Relaxed structures: TiNi4

In TiNi4, a fraction x of the Ti atoms was replaced by Hf. Every composition used one cell of 10 atoms with 2 of these sites, and the atoms and the lattice relaxed.

TiNi4 (I4/m), relaxed in PBEsol (our DFT code):
{"group": "I4/m", "cell": {"a": 5.618, "c": 3.54}, "sites": [["Ni", "8h", 0.0945, 0.3055, 0.5], ["Ti", "2a", 0, 0, 0]]}

TiNi4 (I4/m), relaxed in vdW-DF3-opt2 (Quantum ESPRESSO):
{"group": "I4/m", "cell": {"a": 5.646, "c": 3.555}, "sites": [["Ni", "8h", 0.0948, 0.3053, 0.5], ["Ti", "2a", 0, 0, 0]]}

TiNi4 (I4/m), relaxed in optB88-vdW (VASP):
{"group": "I4/m", "cell": {"a": 5.687, "c": 3.584}, "sites": [["Ni", "8h", 0.0948, 0.3051, 0.5], ["Ti", "2a", 0, 0, 0]]}

TiNi4 (I4/m), relaxed in r2SCAN+rVV10 (our DFT code):
{"group": "I4/m", "cell": {"a": 5.621, "c": 3.539}, "sites": [["Ni", "8h", 0.0942, 0.3058, 0.5], ["Ti", "2a", 0, 0, 0]]}

TiNi4 (I4/m), relaxed in HSE06 (our DFT code):
{"group": "I4/m", "cell": {"a": 5.657, "c": 3.523}, "sites": [["Ni", "8h", 0.0955, 0.3044, 0.5], ["Ti", "2a", 0, 0, 0]]}

TiNi4 (I4/m), relaxed in LDA (SIESTA):
{"group": "I4/m", "cell": {"a": 5.534, "c": 3.499}, "sites": [["Ni", "8h", 0.0946, 0.305, 0.5], ["Ti", "2a", 0, 0, 0]]}

HfTiNi8 (P4/m), relaxed in PBEsol (our DFT code):
{"group": "P4/m", "cell": {"a": 5.696, "c": 3.595}, "sites": [["Hf", "1a", 0, 0, 0], ["Ni", "4j", 0.1968, 0.4134, 0], ["Ni", "4k", 0.0979, 0.6862, 0.5], ["Ti", "1d", 0.5, 0.5, 0.5]]}

HfTiNi8 (P4/m), relaxed in vdW-DF3-opt2 (Quantum ESPRESSO):
{"group": "P4/m", "cell": {"a": 5.719, "c": 3.609}, "sites": [["Hf", "1a", 0, 0, 0], ["Ni", "4j", 0.1969, 0.4129, 0], ["Ni", "4k", 0.0981, 0.6867, 0.5], ["Ti", "1d", 0.5, 0.5, 0.5]]}

HfTiNi8 (P4/m), relaxed in optB88-vdW (VASP):
{"group": "P4/m", "cell": {"a": 5.762, "c": 3.642}, "sites": [["Hf", "1a", 0, 0, 0], ["Ni", "4j", 0.1971, 0.4132, 0], ["Ni", "4k", 0.0983, 0.6868, 0.5], ["Ti", "1d", 0.5, 0.5, 0.5]]}

HfTiNi8 (P4/m), relaxed in r2SCAN+rVV10 (our DFT code):
{"group": "P4/m", "cell": {"a": 5.697, "c": 3.595}, "sites": [["Hf", "1a", 0, 0, 0], ["Ni", "4j", 0.1964, 0.4137, 0], ["Ni", "4k", 0.0974, 0.6859, 0.5], ["Ti", "1d", 0.5, 0.5, 0.5]]}

HfTiNi8 (P4/m), relaxed in HSE06 (our DFT code):
{"group": "P4/m", "cell": {"a": 5.737, "c": 3.586}, "sites": [["Hf", "1a", 0, 0, 0], ["Ni", "4j", 0.198, 0.4122, 0], ["Ni", "4k", 0.0991, 0.6867, 0.5], ["Ti", "1d", 0.5, 0.5, 0.5]]}

HfTiNi8 (P4/m), relaxed in LDA (SIESTA):
{"group": "P4/m", "cell": {"a": 5.606, "c": 3.556}, "sites": [["Hf", "1a", 0, 0, 0], ["Ni", "4j", 0.1972, 0.413, 0], ["Ni", "4k", 0.0974, 0.6877, 0.5], ["Ti", "1d", 0.5, 0.5, 0.5]]}

HfNi4 (I4/m), relaxed in PBEsol (our DFT code):
{"group": "I4/m", "cell": {"a": 5.776, "c": 3.642}, "sites": [["Hf", "2a", 0, 0, 0], ["Ni", "8h", 0.0883, 0.3112, 0.5]]}

HfNi4 (I4/m), relaxed in r2SCAN+rVV10 (our DFT code):
{"group": "I4/m", "cell": {"a": 5.775, "c": 3.641}, "sites": [["Hf", "2a", 0, 0, 0], ["Ni", "8h", 0.0878, 0.3115, 0.5]]}
